Relaxed structures: Cd5S2Se3

One point defect at a time was put into Cd5S2Se3: S-on-Se antisite (site 2 of 2); O interstitial. The perfect cell has 40 atoms. Its lattice was held, and the atoms relaxed.

Cd5S2Se3 (C2), relaxed in HSE06:
{"group": "C2", "cell": {"a": 13.495, "b": 6.04, "c": 9.545, "beta": 134.96}, "sites": [["Cd", "2b", 0, 0.0819, 0.5], ["Cd", "4c", 0.1082, 0.5997, 0.31], ["Cd", "4c", 0.2031, 0.1095, 0.1082], ["S", "4c", 0.1993, 0.85, 0.5971], ["Se", "2a", 0, 0.8498, 0], ["Se", "4c", 0.0975, 0.3499, 0.7957]]}

Cd5S2Se3 (C2), relaxed in PBEsol:
{"group": "C2", "cell": {"a": 13.356, "b": 5.978, "c": 9.446, "beta": 134.96}, "sites": [["Cd", "2b", 0, 0.0809, 0.5], ["Cd", "4c", 0.1084, 0.5997, 0.3103], ["Cd", "4c", 0.2031, 0.1101, 0.1083], ["S", "4c", 0.1994, 0.85, 0.597], ["Se", "2a", 0, 0.8498, 0], ["Se", "4c", 0.0974, 0.3499, 0.7954]]}

Cd5S2Se3 (C2), relaxed in r2SCAN:
{"group": "C2", "cell": {"a": 13.476, "b": 6.031, "c": 9.531, "beta": 134.97}, "sites": [["Cd", "2b", 0, 0.0813, 0.5], ["Cd", "4c", 0.1083, 0.5998, 0.31], ["Cd", "4c", 0.2031, 0.1098, 0.1082], ["S", "4c", 0.1994, 0.8499, 0.5971], ["Se", "2a", 0, 0.8499, 0], ["Se", "4c", 0.0973, 0.3499, 0.7955]]}

Cd5S2Se3 (C2), relaxed in r2SCAN+D3(BJ)-ATM:
{"group": "C2", "cell": {"a": 13.422, "b": 6.006, "c": 9.493, "beta": 134.97}, "sites": [["Cd", "2b", 0, 0.081, 0.5], ["Cd", "4c", 0.1083, 0.5997, 0.31], ["Cd", "4c", 0.2031, 0.11, 0.1081], ["S", "4c", 0.1994, 0.8499, 0.597], ["Se", "2a", 0, 0.8499, 0], ["Se", "4c", 0.0973, 0.35, 0.7953]]}

A neutral S-on-Se antisite (site 2 of 2) in Cd5S2Se3 (C2), 40-atom cell, relaxed in HSE06:
{"group": "C2", "cell": {"a": 19.089, "b": 12.081, "c": 13.495, "beta": 134.96}, "sites": [["Cd", "4c", 0.0524, 0.6999, 0.6969], ["Cd", "4c", 0.0536, 0.9445, 0.2025], ["Cd", "4c", 0.054, 0.195, 0.7032], ["Cd", "4c", 0.0554, 0.4461, 0.2047], ["Cd", "4c", 0.1501, 0.9457, 0.6048], ["Cd", "4c", 0.155, 0.2008, 0.1086], ["Cd", "4c", 0.1551, 0.4504, 0.6084], ["Cd", "4c", 0.1557, 0.699, 0.1078], ["Cd", "4c", 0.2488, 0.4601, 0.9981], ["Cd", "4c", 0.2494, 0.2081, 0.5005], ["S", "2b", 0, 0.8249, 0.5], ["S", "4c", 0.2002, 0.5771, 0.799], ["S", "4c", 0.2003, 0.0732, 0.7991], ["S", "4c", 0.2014, 0.8246, 0.2998], ["S", "4c", 0.203, 0.3252, 0.3027], ["Se", "2a", 0, 0.0751, 0], ["Se", "2a", 0, 0.5751, 0], ["Se", "2b", 0, 0.325, 0.5], ["Se", "4c", 0.1012, 0.3255, 0.9018], ["Se", "4c", 0.1015, 0.5767, 0.4029], ["Se", "4c", 0.1017, 0.0731, 0.4031], ["Se", "4c", 0.1028, 0.8249, 0.9019]]}

A neutral S-on-Se antisite (site 2 of 2) in Cd5S2Se3 (C2), 40-atom cell, relaxed in PBEsol:
{"group": "C2", "cell": {"a": 18.893, "b": 11.956, "c": 13.356, "beta": 134.96}, "sites": [["Cd", "4c", 0.0525, 0.7, 0.6968], ["Cd", "4c", 0.0536, 0.9442, 0.2024], ["Cd", "4c", 0.0542, 0.1948, 0.7034], ["Cd", "4c", 0.0556, 0.4459, 0.2049], ["Cd", "4c", 0.1501, 0.9455, 0.6049], ["Cd", "4c", 0.1551, 0.2008, 0.1088], ["Cd", "4c", 0.1553, 0.4504, 0.6086], ["Cd", "4c", 0.1558, 0.6989, 0.108], ["Cd", "4c", 0.2487, 0.4607, 0.9979], ["Cd", "4c", 0.2494, 0.2084, 0.5005], ["S", "2b", 0, 0.825, 0.5], ["S", "4c", 0.2002, 0.5772, 0.7988], ["S", "4c", 0.2003, 0.073, 0.7989], ["S", "4c", 0.2014, 0.8246, 0.2996], ["S", "4c", 0.2031, 0.3252, 0.3029], ["Se", "2a", 0, 0.0751, 0], ["Se", "2a", 0, 0.5751, 0], ["Se", "2b", 0, 0.325, 0.5], ["Se", "4c", 0.1013, 0.3255, 0.9018], ["Se", "4c", 0.1015, 0.5768, 0.4029], ["Se", "4c", 0.1018, 0.073, 0.4032], ["Se", "4c", 0.1031, 0.825, 0.9021]]}

A neutral S-on-Se antisite (site 2 of 2) in Cd5S2Se3 (C2), 40-atom cell, relaxed in r2SCAN:
{"group": "C2", "cell": {"a": 19.063, "b": 12.061, "c": 13.476, "beta": 134.97}, "sites": [["Cd", "4c", 0.0525, 0.7, 0.6969], ["Cd", "4c", 0.0536, 0.9442, 0.2025], ["Cd", "4c", 0.054, 0.1949, 0.7033], ["Cd", "4c", 0.0555, 0.4461, 0.2049], ["Cd", "4c", 0.1501, 0.9456, 0.605], ["Cd", "4c", 0.1549, 0.2008, 0.1086], ["Cd", "4c", 0.1551, 0.4504, 0.6085], ["Cd", "4c", 0.1557, 0.6989, 0.1078], ["Cd", "4c", 0.2486, 0.4605, 0.9978], ["Cd", "4c", 0.2493, 0.2082, 0.5004], ["S", "2b", 0, 0.8249, 0.5], ["S", "4c", 0.2002, 0.5772, 0.7989], ["S", "4c", 0.2003, 0.0731, 0.799], ["S", "4c", 0.2014, 0.8246, 0.2997], ["S", "4c", 0.203, 0.3252, 0.3028], ["Se", "2a", 0, 0.075, 0], ["Se", "2a", 0, 0.5751, 0], ["Se", "2b", 0, 0.325, 0.5], ["Se", "4c", 0.1012, 0.3255, 0.9018], ["Se", "4c", 0.1016, 0.5768, 0.403], ["Se", "4c", 0.1018, 0.0729, 0.4032], ["Se", "4c", 0.1031, 0.825, 0.9021]]}

A neutral S-on-Se antisite (site 2 of 2) in Cd5S2Se3 (C2), 40-atom cell, relaxed in r2SCAN+D3(BJ)-ATM:
{"group": "C2", "cell": {"a": 18.986, "b": 12.013, "c": 13.422, "beta": 134.97}, "sites": [["Cd", "4c", 0.0524, 0.7, 0.6969], ["Cd", "4c", 0.0535, 0.9441, 0.2024], ["Cd", "4c", 0.054, 0.1948, 0.7033], ["Cd", "4c", 0.0556, 0.4461, 0.205], ["Cd", "4c", 0.1501, 0.9455, 0.605], ["Cd", "4c", 0.1548, 0.2009, 0.1086], ["Cd", "4c", 0.1551, 0.4504, 0.6085], ["Cd", "4c", 0.1557, 0.6989, 0.1078], ["Cd", "4c", 0.2486, 0.4607, 0.9977], ["Cd", "4c", 0.2493, 0.2083, 0.5004], ["S", "2b", 0, 0.8249, 0.5], ["S", "4c", 0.2002, 0.5773, 0.7988], ["S", "4c", 0.2003, 0.073, 0.7989], ["S", "4c", 0.2014, 0.8246, 0.2996], ["S", "4c", 0.2031, 0.3252, 0.3028], ["Se", "2a", 0, 0.075, 0], ["Se", "2a", 0, 0.5751, 0], ["Se", "2b", 0, 0.325, 0.5], ["Se", "4c", 0.1013, 0.3255, 0.9018], ["Se", "4c", 0.1016, 0.5769, 0.403], ["Se", "4c", 0.1018, 0.0729, 0.4032], ["Se", "4c", 0.1032, 0.825, 0.9022]]}

A neutral O interstitial in Cd5S2Se3 (C2), 40-atom cell, relaxed in HSE06:
41
Lattice="6.7458 6.0404 6.7525 6.7458 -6.0404 6.7525 6.7491 6.0404 -6.7558" pbc="T T T"
S 5.419 3.902 -4.043
Cd 10.018 5.361 -3.32
S 8.104 6.915 -2.749
Cd 6.125 5.43 -2.127
Se 10.79 3.815 -1.328
Cd 8.721 2.279 -0.713
Se 13.503 0.882 0.026
Se 6.82 3.988 -0.022
Cd 4.717 2.609 0.677
Cd 11.471 5.329 0.727
Cd 11.465 -0.633 0.78
Se 9.402 0.893 1.433
Se 9.47 6.931 1.37
Cd 14.077 8.38 2.038
Cd 7.473 -0.786 2.074
Cd 14.117 2.408 2.095
Cd 7.41 5.445 2.116
S 5.26 0.415 2.327
S 12.158 3.921 2.736
O 5.49 1.979 2.78
Cd 10.119 2.537 3.399
Cd 16.852 5.559 3.393
Cd 10.167 8.507 3.381
S 14.794 6.93 4.021
S 8.123 -2.21 4.06
S 8.172 4.022 4.083
Cd 6.125 -3.674 4.672
Cd 12.853 5.413 4.702
Cd 6.157 2.647 4.756
Se 10.795 0.868 5.349
Se 17.496 3.99 5.425
Se 10.855 6.993 5.424
Cd 8.723 -0.651 5.98
Cd 15.539 2.296 5.994
Cd 8.84 5.432 6.106
Se 6.681 0.889 6.657
Se 13.508 3.815 6.71
Cd 11.485 2.29 7.471
Se 9.362 -2.045 8.138
Se 9.412 3.809 8.115
S 12.158 0.874 9.481

A neutral O interstitial in Cd5S2Se3 (C2), 40-atom cell, relaxed in PBEsol:
41
Lattice="6.6762 5.9781 6.6829 6.6762 -5.9781 6.6829 6.6795 5.9781 -6.6862" pbc="T T T"
S 5.367 3.859 -4.004
Cd 9.938 5.315 -3.278
S 8.026 6.841 -2.727
Cd 6.072 5.372 -2.113
Se 10.68 3.767 -1.312
Cd 8.631 2.238 -0.708
Se 13.358 0.863 0.025
Se 6.767 3.952 -0.026
Cd 4.66 2.609 0.638
Cd 11.351 5.262 0.727
Cd 11.332 -0.626 0.782
Se 9.291 0.883 1.432
Se 9.371 6.854 1.353
Cd 13.932 8.292 2.012
Cd 7.372 -0.778 2.071
Cd 13.964 2.374 2.072
Cd 7.332 5.382 2.104
S 5.191 0.443 2.262
O 5.45 2.007 2.743
S 12.034 3.875 2.714
Cd 10.064 8.42 3.336
Cd 10.014 2.514 3.37
Cd 16.68 5.504 3.359
S 8.04 -2.195 4.021
S 14.64 6.855 3.973
S 8.093 3.984 4.052
Cd 6.065 -3.643 4.622
Cd 6.099 2.63 4.731
Cd 12.723 5.354 4.655
Se 10.688 0.852 5.29
Se 17.306 3.949 5.373
Se 10.745 6.923 5.36
Cd 8.634 -0.649 5.915
Cd 15.373 2.264 5.928
Cd 8.756 5.377 6.054
Se 6.608 0.871 6.59
Se 13.368 3.776 6.645
Cd 11.369 2.257 7.392
Se 9.325 3.77 8.04
Se 9.255 -2.022 8.058
S 12.034 0.859 9.382

A neutral O interstitial in Cd5S2Se3 (C2), 40-atom cell, relaxed in r2SCAN:
41
Lattice="6.7369 6.0306 6.7425 6.7369 -6.0306 6.7425 6.7391 6.0306 -6.7448" pbc="T T T"
S 5.414 3.894 -4.041
Cd 10.015 5.365 -3.304
S 8.091 6.906 -2.746
Cd 6.12 5.419 -2.127
Se 10.777 3.801 -1.328
Cd 8.708 2.265 -0.717
Se 13.481 0.874 0.027
Se 6.817 3.979 -0.027
Cd 4.709 2.606 0.661
Cd 11.451 5.31 0.728
Cd 11.438 -0.627 0.785
Se 9.379 0.897 1.44
Se 9.453 6.912 1.365
Cd 14.057 8.363 2.029
Cd 7.447 -0.777 2.08
Cd 14.092 2.401 2.09
Cd 7.397 5.423 2.116
S 5.248 0.451 2.319
S 12.141 3.911 2.735
O 5.501 2.022 2.778
Cd 10.104 2.535 3.401
Cd 16.831 5.545 3.387
Cd 10.152 8.494 3.363
S 14.773 6.914 4.008
S 8.111 -2.211 4.051
S 8.166 4.02 4.088
Cd 6.12 -3.676 4.662
Cd 12.837 5.401 4.697
Cd 6.155 2.651 4.77
Se 10.782 0.861 5.341
Se 17.465 3.984 5.422
Se 10.841 6.983 5.403
Cd 8.714 -0.657 5.968
Cd 15.513 2.29 5.987
Cd 8.837 5.426 6.109
Se 6.669 0.877 6.644
Se 13.486 3.811 6.705
Cd 11.469 2.281 7.461
Se 9.348 -2.047 8.125
Se 9.406 3.805 8.113
S 12.143 0.864 9.465

A neutral O interstitial in Cd5S2Se3 (C2), 40-atom cell, relaxed in r2SCAN+D3(BJ)-ATM:
41
Lattice="6.7097 6.0063 6.7153 6.7097 -6.0063 6.7153 6.712 6.0063 -6.7176" pbc="T T T"
S 5.394 3.878 -4.027
Cd 9.979 5.344 -3.282
S 8.062 6.88 -2.738
Cd 6.098 5.398 -2.124
Se 10.735 3.778 -1.32
Cd 8.668 2.25 -0.716
Se 13.427 0.869 0.028
Se 6.795 3.968 -0.03
Cd 4.688 2.605 0.651
Cd 11.405 5.283 0.726
Cd 11.387 -0.621 0.785
Se 9.336 0.896 1.438
Se 9.416 6.882 1.36
Cd 13.997 8.324 2.012
Cd 7.415 -0.775 2.077
Cd 14.035 2.393 2.08
Cd 7.368 5.399 2.111
S 5.224 0.449 2.305
S 12.093 3.896 2.728
O 5.479 2.021 2.759
Cd 10.114 8.459 3.346
Cd 10.062 2.529 3.389
Cd 16.762 5.526 3.374
S 8.081 -2.206 4.036
S 14.71 6.886 3.988
S 8.134 4.007 4.078
Cd 6.099 -3.665 4.643
Cd 6.128 2.643 4.749
Cd 12.785 5.378 4.683
Se 10.741 0.858 5.316
Se 17.392 3.971 5.401
Se 10.798 6.957 5.382
Cd 8.679 -0.653 5.941
Cd 15.452 2.277 5.962
Cd 8.807 5.405 6.094
Se 6.637 0.87 6.609
Se 13.434 3.794 6.681
Cd 11.423 2.269 7.431
Se 9.307 -2.034 8.093
Se 9.37 3.787 8.087
S 12.095 0.859 9.427
